Crystal record: Sn4Se3STe4 (Cm)

This crystal was built from TiSTe (P2/m) by replacing Ti by Sn, then relaxing it anew from a structure of space group P21/m, then replacing 75% of the S by Se in an ordered pattern.

Method
Our DFT code relaxed the cell in r2SCAN+rVV10, with our DFT code's soft PAW datasets, plane waves to 500 eV, Gaussian smearing of 0.1 eV. That geometry also served for the hybrid HSE06 (our DFT code). A copy was also relaxed with rVV10 (our DFT code).

Computing times, on virtual CPUs of a shared AMD EPYC server
Method | k-points | One run
r2SCAN+rVV10 (our DFT code) | 5×5×5 | 2.2 min on 2 CPUs
r2SCAN+rVV10 (VASP) | 5×5×5 | not given
rVV10 (our DFT code) | 5×5×5 | 2.9 min on 1 CPU
r2SCAN (our DFT code) | 5×5×5 | 6.6 min on 2 CPUs
HSE06 (our DFT code) | 5×5×5 | 6.7 min on 8 CPUs
HSEsol (our DFT code) | 5×5×5 | 6.7 min on 8 CPUs
One run is the wall time to compute the 12-atom cell from scratch, at fixed geometry with those k-points, plus any analysis of its bands, orbitals and charges, which differs between methods.

The formation energy's elemental references include the S8 molecule. HSE06 tends to make a metal's bands too wide and its moments too large, so a GGA is often nearer to measurement. The density of states is a broadened average over interpolated bands, and can be 20% or more from the value at the Fermi level itself.

Structure
The crystal is monoclinic (Cm). Its primitive cell in POSCAR format:
Sn4Se3STe4
1.0
0.5083 4.0794 6.2186
0.5083 -4.0794 6.2186
6.9827 -4.0794 0.991
Se S Sn Te
3 1 4 4
Direct
0.2252 0.5241 0.9529
0.7271 0.0223 0.9529
0.2752 0.9786 0.0466
0.7631 0.4639 0.0492
0.492 0.5097 0.226
0.9857 0.016 0.226
0.013 0.9904 0.7725
0.5141 0.489 0.7751
0.803 0.5241 0.5271
0.3012 0.0259 0.5271
0.7006 0.9778 0.4728
0.1997 0.478 0.4717

Properties
Property | Method and value
Formation energy (eV/atom) | r2SCAN+rVV10 gives −0.276, rVV10 gives −0.235
Volume per atom (Å³) | r2SCAN+rVV10 gives 29.18, rVV10 gives 31.45
Density of states within 0.4 eV of E_F (states/eV per atom) | r2SCAN+rVV10 gives 0.24, HSE06 gives 0.17, rVV10 gives 0.29

It has no band gap in r2SCAN+rVV10. It has none in HSE06 or HSEsol either. Local-orbital LDA in the program SIESTA has no result, as its relaxation didn't settle in 14 steps.